Relaxed structures: ZrSn2GeSi2N8

A uniaxial stress strained ZrSn2GeSi2N8 along [001]. Positive strain is tensile. Indices refer to the conventional cell of the ordered crystal (Pm). The atoms and the rest of the lattice relaxed, so that the only stress is the imposed one.

ZrSn2GeSi2N8 (Pm), -1.5% uniaxial strain along [001], relaxed in PBE (VASP):
{"group": "Pm", "cell": {"a": 8.338, "b": 3.211, "c": 8.345, "beta": 118.31}, "sites": [["Ge", "1b", 0.7633, 0.5, 0.1589], ["N", "1a", 0.0048, 0, 0.6641], ["N", "1a", 0.3411, 0, 0.3271], ["N", "1a", 0.3553, 0, 0.6996], ["N", "1a", 0.6958, 0, 0.0189], ["N", "1b", 0.0121, 0.5, 0.2996], ["N", "1b", 0.2765, 0.5, 0.9374], ["N", "1b", 0.657, 0.5, 0.7169], ["N", "1b", 0.6727, 0.5, 0.3221], ["Si", "1a", 0.2378, 0, 0.8256], ["Si", "1a", 0.5912, 0, 0.7793], ["Sn", "1a", 0.1627, 0, 0.429], ["Sn", "1b", 0.8332, 0.5, 0.5988], ["Zr", "1b", 0.3965, 0.5, 0.2226]]}

ZrSn2GeSi2N8 (Pm), -3% uniaxial strain along [001], relaxed in PBE (VASP):
{"group": "Pm", "cell": {"a": 8.211, "b": 3.211, "c": 8.368, "beta": 117.7}, "sites": [["Ge", "1b", 0.7657, 0.5, 0.1577], ["N", "1a", 0.0031, 0, 0.6545], ["N", "1a", 0.3482, 0, 0.3363], ["N", "1a", 0.3571, 0, 0.7037], ["N", "1a", 0.6987, 0, 0.0192], ["N", "1b", 0.0168, 0.5, 0.2971], ["N", "1b", 0.2677, 0.5, 0.9368], ["N", "1b", 0.6614, 0.5, 0.7204], ["N", "1b", 0.6698, 0.5, 0.3176], ["Si", "1a", 0.2342, 0, 0.8259], ["Si", "1a", 0.5947, 0, 0.782], ["Sn", "1a", 0.1631, 0, 0.4355], ["Sn", "1b", 0.8288, 0.5, 0.5916], ["Zr", "1b", 0.3907, 0.5, 0.2216]]}

ZrSn2GeSi2N8 (Pm), -4.5% uniaxial strain along [001], relaxed in PBE (VASP):
{"group": "Pm", "cell": {"a": 8.084, "b": 3.21, "c": 8.394, "beta": 117.19}, "sites": [["Ge", "1b", 0.7688, 0.5, 0.1564], ["N", "1a", 0.0007, 0, 0.6464], ["N", "1a", 0.3564, 0, 0.3454], ["N", "1a", 0.3586, 0, 0.7079], ["N", "1a", 0.7029, 0, 0.0195], ["N", "1b", 0.0227, 0.5, 0.2956], ["N", "1b", 0.2586, 0.5, 0.9361], ["N", "1b", 0.6652, 0.5, 0.7234], ["N", "1b", 0.6666, 0.5, 0.3123], ["Si", "1a", 0.2298, 0, 0.826], ["Si", "1a", 0.5981, 0, 0.7846], ["Sn", "1a", 0.1642, 0, 0.4415], ["Sn", "1b", 0.8232, 0.5, 0.5842], ["Zr", "1b", 0.3843, 0.5, 0.2207]]}

ZrSn2GeSi2N8 (Pm), -4.5% uniaxial strain along [001], other dimensions held, relaxed in PBE (VASP):
{"group": "Pm", "cell": {"a": 8.084, "b": 3.212, "c": 8.236, "beta": 117.87}, "sites": [["Ge", "1b", 0.7664, 0.5, 0.1531], ["N", "1a", 0.0013, 0, 0.6472], ["N", "1a", 0.3574, 0, 0.7081], ["N", "1a", 0.3608, 0, 0.3531], ["N", "1a", 0.7021, 0, 0.0177], ["N", "1b", 0.0219, 0.5, 0.2885], ["N", "1b", 0.259, 0.5, 0.9382], ["N", "1b", 0.6619, 0.5, 0.7197], ["N", "1b", 0.6679, 0.5, 0.3123], ["Si", "1a", 0.232, 0, 0.8293], ["Si", "1a", 0.5949, 0, 0.7793], ["Sn", "1a", 0.1604, 0, 0.438], ["Sn", "1b", 0.8265, 0.5, 0.5886], ["Zr", "1b", 0.3875, 0.5, 0.227]]}
